Relaxed structures: ZrNi2

One point defect at a time was put into ZrNi2: Zr vacancy; Ni-on-Zr antisite. The perfect cell has 24 atoms. Its lattice was held, and the atoms relaxed.

A neutral Zr vacancy in ZrNi2 (Fd-3m), 24-atom cell, relaxed in PBE (VASP):
{"group": "P-43m", "cell": {"a": 6.97}, "sites": [["Ni", "4e", 0.3784, 0.3784, 0.6216], ["Ni", "12i", 0.132, 0.132, 0.6154], ["Zr", "3c", 0, 0.5, 0.5], ["Zr", "4e", 0.2045, 0.2045, 0.2045]]}

A neutral Ni-on-Zr antisite in ZrNi2 (Fd-3m), 24-atom cell, relaxed in PBE (VASP):
{"group": "P-43m", "cell": {"a": 6.97}, "sites": [["Ni", "1a", 0, 0, 0], ["Ni", "4e", 0.3776, 0.3776, 0.6224], ["Ni", "12i", 0.1296, 0.1296, 0.6198], ["Zr", "3c", 0, 0.5, 0.5], ["Zr", "4e", 0.2209, 0.2209, 0.2209]]}
